Crystal record: TiMo2ReS8 (Pmm2)

The starting structure is that of MoS2 (P6_3/mmc), with 1/4 of the Mo replaced by Ti and 1/4 of the Mo replaced by Re in one ordered arrangement.

The DFT code relaxed the cell in PBE+D3(BJ), with the DFT code's soft PAW datasets, plane waves to 420 eV, Gaussian smearing of 0.1 eV.

Computing times, on virtual CPUs of a shared Intel Xeon (Granite Rapids) server
Method | k-points | One run
PBE+D3(BJ) | 9×3×6 | 2.2 min on 1 CPU
r2SCAN+SOC | 9×3×6 | 9.2 min on 2 CPUs
One run is the wall time to compute the 12-atom cell from scratch, at fixed geometry with those k-points, plus any analysis of its bands, orbitals and charges, which differs between methods.

The density of states is a broadened average over interpolated bands, and can be 20% or more from the value at the Fermi level itself. The formation energy's elemental references include the S8 molecule. The k-mesh alone can make changes of about 3% in the density of states, so its trend here is hardly resolved.

Orthorhombic, Pmm2 (No. 25), with a = 3.186 Å, b = 11.667 Å, c = 5.524 Å
S 2h (1/2, 0.3664, 0.835), 2g (0, 0.1331, 0.669), 2g (0, 0.3693, 0.330), 2h (1/2, 0.1306, 0.170)
Ti 1c (1/2, 0, 0.825)
Mo 1b (0, 1/2, 0.670), 1a (0, 0, 0.338)
Re 1d (1/2, 1/2, 0.162)

Formation energy (eV/atom): PBE+D3(BJ) gives −0.929
Volume per atom (Å³): PBE+D3(BJ) gives 17.11
Density of states within 0.4 eV of E_F (states/eV per atom): PBE+D3(BJ) gives 0.44

It has no band gap in PBE+D3(BJ). The tight-binding model GFN1-xTB disagrees on the density of states within 0.4 eV of E_F, giving 0.58 states/eV per atom.